Hexagonal Mg2CuAl from first principles

The starting structure is a calculated one from the Alexandria database (agm002344198).

r2SCAN: meta-GGA DFT (our DFT code), gave the structure
PBEsol: plane-wave DFT (our DFT code), relaxed for itself
PET-OMat-S: machine-learned potential, relaxed for itself

Computing times, on virtual CPUs of a shared AMD EPYC server
Method | k-points | One run
r2SCAN (our DFT code) | 11×11×5 | 47 s on 1 CPU
r2SCAN (VASP) | 11×11×5 | not given
PBEsol (our DFT code) | 11×11×5 | 29 s on 1 CPU
r2SCAN (our DFT code, second run) | 11×11×5 | 27 s on 1 CPU
r2SCAN-L (VASP) | 11×11×5 | not given
HSE06 (our DFT code) | 10×10×5 | 34 s on 8 CPUs
HSEsol (our DFT code) | 10×10×5 | 34 s on 8 CPUs
PET-OMat-S | n/a | under 1 s on 1 CPU
One run is the wall time to compute the 8-atom cell from scratch, at fixed geometry with those k-points, plus any analysis of its bands, orbitals and charges, which differs between methods.

The density of states is a broadened average over interpolated bands, and can be 20% or more from the value at the Fermi level itself.

The crystal is hexagonal, P63/mmc (No. 194), with a = 4.358 Å, c = 8.428 Å. Its sites are Mg 4f (2/3, 1/3, 0.081); Al 2b (0, 0, 1/4); Cu 2c (1/3, 2/3, 1/4).

At 0 K, PBEsol finds no imaginary vibration at the zone centre, though PET-OMat-S finds it unstable, with imaginary vibration in a supercell of 32 atoms (down to 28i cm⁻¹).

Property | Method and value
Formation energy (eV/atom) | r2SCAN gives −0.085, PBEsol gives −0.077, PET-OMat-S gives −0.090
Volume per atom (Å³) | r2SCAN gives 17.33, PBEsol gives 17.22, PET-OMat-S gives 17.55
Bulk modulus (GPa) | PBEsol gives 67, PET-OMat-S gives 66
Density of states at E_F (states/eV per atom) | r2SCAN gives 0.25, PBEsol gives 0.27
Highest phonon at Γ (cm⁻¹) | PBEsol gives 317, PET-OMat-S gives 312

It has no band gap in r2SCAN. It has none in HSE06 or HSEsol either. The force field EAM disagrees on the volume per atom, giving 19.24 Å³.